Relaxed structures: HgZnSSe

In HgZnSSe, every Hg atom was replaced by Mg or Cd. Each began in the structure of HgZnSSe, and the atoms and the lattice relaxed within its symmetry.

MgZnSSe (R3m), relaxed in PBE (VASP):
{"group": "R3m", "cell": {"a": 4.047, "c": 19.78}, "sites": [["Mg", "3a", 0, 0, 0.9956], ["S", "3a", 0, 0, 0.6232], ["Se", "3a", 0, 0, 0.1273], ["Zn", "3a", 0, 0, 0.5039]]}

CdZnSSe (R3m), held on the lattice of HgZnSSe, relaxed in PBE (VASP):
{"group": "R3m", "cell": {"a": 4.146, "c": 20.322}, "sites": [["Cd", "3a", 0, 0, 0.0023], ["S", "3a", 0, 0, 0.3808], ["Se", "3a", 0, 0, 0.87], ["Zn", "3a", 0, 0, 0.4969]]}
